Relaxed structures: Cd3ZnSe2Te2

One point defect at a time was put into Cd3ZnSe2Te2: Cd-on-Zn antisite; Te vacancy (next to 2 Cd and 2 Zn); Te interstitial. The perfect cell has 32 atoms. Its lattice was held, and the atoms relaxed.

Cd3ZnSe2Te2 (Pmm2), relaxed in HSE06:
{"group": "Pmm2", "cell": {"a": 4.399, "b": 4.424, "c": 12.53}, "sites": [["Cd", "1a", 0, 0, 0.9915], ["Cd", "1d", 0.5, 0.5, 0.2685], ["Cd", "1d", 0.5, 0.5, 0.7496], ["Se", "1c", 0.5, 0, 0.3893], ["Se", "1c", 0.5, 0, 0.8698], ["Te", "1b", 0, 0.5, 0.1293], ["Te", "1b", 0, 0.5, 0.61], ["Zn", "1a", 0, 0, 0.492]]}

Cd3ZnSe2Te2 (Pmm2), relaxed in PBEsol:
{"group": "Pmm2", "cell": {"a": 4.35, "b": 4.376, "c": 12.387}, "sites": [["Cd", "1b", 0, 0.5, 0.9914], ["Cd", "1c", 0.5, 0, 0.2691], ["Cd", "1c", 0.5, 0, 0.7493], ["Se", "1d", 0.5, 0.5, 0.3901], ["Se", "1d", 0.5, 0.5, 0.8695], ["Te", "1a", 0, 0, 0.1295], ["Te", "1a", 0, 0, 0.6092], ["Zn", "1b", 0, 0.5, 0.4918]]}

A neutral Cd-on-Zn antisite in Cd3ZnSe2Te2 (Pmm2), 32-atom cell, relaxed in HSE06:
{"group": "Fmm2", "cell": {"a": 8.848, "b": 17.596, "c": 25.06}, "sites": [["Cd", "4a", 0, 0, 0.0036], ["Cd", "4a", 0, 0, 0.2544], ["Cd", "4a", 0, 0, 0.504], ["Cd", "8c", 0, 0.2496, 0.0047], ["Cd", "16e", 0.2484, 0.1263, 0.8668], ["Cd", "16e", 0.2493, 0.1264, 0.6241], ["Se", "8c", 0, 0.1235, 0.8058], ["Se", "8c", 0, 0.1245, 0.0648], ["Se", "8c", 0, 0.1254, 0.5642], ["Se", "8c", 0, 0.1329, 0.3082], ["Te", "8b", 0.25, 0.25, 0.1949], ["Te", "8b", 0.25, 0.25, 0.4367], ["Te", "8d", 0.2395, 0, 0.6917], ["Te", "8d", 0.2495, 0, 0.435], ["Zn", "4a", 0, 0, 0.7543], ["Zn", "8c", 0, 0.2468, 0.754]]}

A neutral Cd-on-Zn antisite in Cd3ZnSe2Te2 (Pmm2), 32-atom cell, relaxed in PBEsol:
{"group": "Fmm2", "cell": {"a": 8.752, "b": 17.398, "c": 24.773}, "sites": [["Cd", "4a", 0, 0, 0.4959], ["Cd", "4a", 0, 0, 0.7453], ["Cd", "4a", 0, 0, 0.9965], ["Cd", "8c", 0, 0.2497, 0.9952], ["Cd", "16e", 0.2482, 0.1263, 0.1335], ["Cd", "16e", 0.2495, 0.1265, 0.3758], ["Se", "8c", 0, 0.1234, 0.1946], ["Se", "8c", 0, 0.1245, 0.9351], ["Se", "8c", 0, 0.1253, 0.4356], ["Se", "8c", 0, 0.1335, 0.692], ["Te", "8b", 0.25, 0.25, 0.0633], ["Te", "8b", 0.25, 0.25, 0.3047], ["Te", "8d", 0.2392, 0, 0.3081], ["Te", "8d", 0.2494, 0, 0.5651], ["Zn", "4a", 0, 0, 0.2457], ["Zn", "8c", 0, 0.2465, 0.246]]}

A neutral Cd-on-Zn antisite in Cd3ZnSe2Te2 (Pmm2), 32-atom cell, relaxed in r2SCAN:
{"group": "Fmm2", "cell": {"a": 8.829, "b": 17.544, "c": 25.016}, "sites": [["Cd", "4a", 0, 0, 0.0035], ["Cd", "4a", 0, 0, 0.255], ["Cd", "4a", 0, 0, 0.504], ["Cd", "8c", 0, 0.2497, 0.0049], ["Cd", "16e", 0.248, 0.1265, 0.8663], ["Cd", "16e", 0.2495, 0.1265, 0.6243], ["Se", "8c", 0, 0.1234, 0.8052], ["Se", "8c", 0, 0.1244, 0.065], ["Se", "8c", 0, 0.1252, 0.5644], ["Se", "8c", 0, 0.1339, 0.308], ["Te", "8b", 0.25, 0.25, 0.1954], ["Te", "8b", 0.25, 0.25, 0.4367], ["Te", "8d", 0.2393, 0, 0.6921], ["Te", "8d", 0.2494, 0, 0.4347], ["Zn", "4a", 0, 0, 0.7542], ["Zn", "8c", 0, 0.2464, 0.7539]]}

A neutral Te vacancy (next to 2 Cd and 2 Zn) in Cd3ZnSe2Te2 (Pmm2), 32-atom cell, relaxed in HSE06:
{"group": "Fmm2", "cell": {"a": 8.848, "b": 17.596, "c": 25.06}, "sites": [["Cd", "8b", 0.25, 0.25, 0.2565], ["Cd", "8c", 0, 0.0801, 0.8829], ["Cd", "8c", 0, 0.1241, 0.1149], ["Cd", "8c", 0, 0.1253, 0.6179], ["Cd", "8c", 0, 0.1369, 0.3713], ["Cd", "8d", 0.2445, 0, 0.2562], ["Se", "16e", 0.2449, 0.1246, 0.8165], ["Se", "16e", 0.2482, 0.1249, 0.5533], ["Te", "4a", 0, 0, 0.184], ["Te", "4a", 0, 0, 0.438], ["Te", "4a", 0, 0, 0.6867], ["Te", "8c", 0, 0.2329, 0.9394], ["Te", "8c", 0, 0.2483, 0.185], ["Zn", "8b", 0.25, 0.25, 0.4963], ["Zn", "8d", 0.2041, 0, 0.5129]]}

A neutral Te vacancy (next to 2 Cd and 2 Zn) in Cd3ZnSe2Te2 (Pmm2), 32-atom cell, relaxed in PBEsol:
{"group": "Fmm2", "cell": {"a": 8.752, "b": 17.398, "c": 24.773}, "sites": [["Cd", "8b", 0.25, 0.25, 0.2434], ["Cd", "8c", 0, 0.0797, 0.6154], ["Cd", "8c", 0, 0.1241, 0.3855], ["Cd", "8c", 0, 0.1248, 0.8828], ["Cd", "8c", 0, 0.1375, 0.1289], ["Cd", "8d", 0.2447, 0, 0.2434], ["Se", "16e", 0.2421, 0.1247, 0.6827], ["Se", "16e", 0.2484, 0.1253, 0.9473], ["Te", "4a", 0, 0, 0.0632], ["Te", "4a", 0, 0, 0.3158], ["Te", "4a", 0, 0, 0.8131], ["Te", "8c", 0, 0.2321, 0.5607], ["Te", "8c", 0, 0.2485, 0.315], ["Zn", "8b", 0.25, 0.25, 0.0036], ["Zn", "8d", 0.204, 0, 0.9879]]}

A neutral Te vacancy (next to 2 Cd and 2 Zn) in Cd3ZnSe2Te2 (Pmm2), 32-atom cell, relaxed in r2SCAN:
{"group": "Fmm2", "cell": {"a": 8.829, "b": 17.544, "c": 25.016}, "sites": [["Cd", "8b", 0.25, 0.25, 0.2566], ["Cd", "8c", 0, 0.0794, 0.8846], ["Cd", "8c", 0, 0.1239, 0.1143], ["Cd", "8c", 0, 0.125, 0.6173], ["Cd", "8c", 0, 0.1375, 0.3711], ["Cd", "8d", 0.2448, 0, 0.2567], ["Se", "16e", 0.243, 0.1247, 0.8171], ["Se", "16e", 0.2482, 0.1247, 0.5525], ["Te", "4a", 0, 0, 0.1841], ["Te", "4a", 0, 0, 0.4376], ["Te", "4a", 0, 0, 0.6867], ["Te", "8c", 0, 0.2327, 0.9398], ["Te", "8c", 0, 0.2482, 0.1847], ["Zn", "8b", 0.25, 0.25, 0.4963], ["Zn", "8d", 0.2032, 0, 0.5125]]}

A neutral Te interstitial in Cd3ZnSe2Te2 (Pmm2), 32-atom cell, relaxed in HSE06:
33
Lattice="8.8478 0 0 4.4239 -8.7979 0 -4.4239 0 -12.5298" pbc="T T T"
Cd -0.068 -4.494 -12.459
Cd 4.45 -0.152 -12.488
Cd 4.437 -4.382 -12.402
Cd 0.128 -0.035 -12.37
Se 0.006 -6.715 -11.014
Se 4.445 -6.622 -10.962
Se -0.026 -2.29 -10.955
Se 4.429 -2.247 -10.851
Cd 6.663 -6.793 -9.566
Cd 2.211 -6.756 -9.536
Cd 2.136 -2.317 -9.443
Cd 6.682 -2.29 -9.367
Te 2.229 -4.57 -7.794
Te 6.587 -4.622 -7.808
Te 2.267 -0.088 -7.749
Te -2.099 -0.035 -7.681
Zn 8.959 -5.043 -6.34
Zn 4.406 -4.361 -6.3
Zn 4.485 -0.15 -6.28
Zn 4.588 -8.389 -6.24
Te 7.974 -2.787 -5.574
Se 4.277 -2.26 -5
Se 4.472 -6.335 -4.86
Se 8.893 -6.936 -4.84
Se 0.316 -0.974 -4.217
Cd 2.291 -6.735 -3.371
Cd 6.669 -6.659 -3.358
Cd 6.319 -2.416 -3.306
Cd 2.403 -2.191 -3.2
Te 2.159 -4.486 -1.675
Te 6.648 -0.149 -1.655
Te 6.761 -8.769 -1.492
Te 6.623 -4.518 -1.547

A neutral Te interstitial in Cd3ZnSe2Te2 (Pmm2), 32-atom cell, relaxed in PBEsol:
33
Lattice="8.7521 0 0 4.3761 -8.6992 0 -4.3761 0 -12.3867" pbc="T T T"
Cd -0.073 -4.419 -12.349
Cd 4.387 -4.305 -12.255
Cd 4.398 -0.156 -12.348
Cd 0.15 -0.007 -12.204
Se 0.012 -6.626 -10.914
Se 4.414 -6.516 -10.817
Se -0.046 -2.257 -10.834
Se 4.354 -2.209 -10.701
Cd 6.622 -6.735 -9.451
Cd 2.183 -6.696 -9.443
Cd 2.075 -2.303 -9.317
Cd 6.591 -2.27 -9.262
Te 6.534 -4.573 -7.698
Te 2.204 -4.542 -7.702
Te 2.228 -0.096 -7.638
Te -2.068 -0.039 -7.587
Zn 8.886 -5.014 -6.221
Zn 4.359 -4.297 -6.248
Zn 4.441 -0.147 -6.224
Zn 4.53 -8.281 -6.147
Te 7.918 -2.741 -5.584
Se 4.236 -2.231 -4.965
Se 8.79 -6.893 -4.762
Se 4.415 -6.236 -4.805
Se 0.285 -0.909 -4.113
Cd 2.272 -6.678 -3.323
Cd 6.574 -6.616 -3.315
Cd 6.286 -2.407 -3.319
Cd 2.368 -2.168 -3.194
Te 2.118 -4.435 -1.672
Te 6.573 -0.175 -1.638
Te 6.702 -8.689 -1.458
Te 6.562 -4.471 -1.544

A neutral Te interstitial in Cd3ZnSe2Te2 (Pmm2), 32-atom cell, relaxed in r2SCAN:
33
Lattice="8.8288 0 0 4.4144 -8.7721 0 -4.4144 0 -12.508" pbc="T T T"
Cd -0.083 -4.469 -12.457
Cd 4.442 -0.161 -12.47
Cd 4.42 -4.347 -12.374
Cd 0.145 -0.025 -12.317
Se 0.005 -6.69 -11.011
Se 4.445 -6.581 -10.931
Se -0.041 -2.286 -10.93
Se 4.406 -2.23 -10.809
Cd 6.665 -6.791 -9.548
Cd 2.201 -6.749 -9.537
Cd 2.109 -2.321 -9.413
Cd 6.658 -2.288 -9.336
Te 2.229 -4.577 -7.778
Te 6.581 -4.622 -7.78
Te 2.243 -0.094 -7.718
Te -2.098 -0.03 -7.658
Zn 8.966 -5.06 -6.309
Zn 4.398 -4.342 -6.304
Zn 4.468 -0.155 -6.284
Zn 4.566 -8.345 -6.213
Te 7.996 -2.801 -5.593
Se 4.269 -2.253 -5.016
Se 4.46 -6.293 -4.856
Se 8.869 -6.944 -4.831
Se 0.312 -0.95 -4.204
Cd 2.289 -6.724 -3.369
Cd 6.648 -6.646 -3.352
Cd 6.323 -2.404 -3.337
Cd 2.408 -2.167 -3.204
Te 2.134 -4.465 -1.689
Te 6.607 -4.493 -1.552
Te 6.628 -0.154 -1.646
Te 6.765 -8.739 -1.469
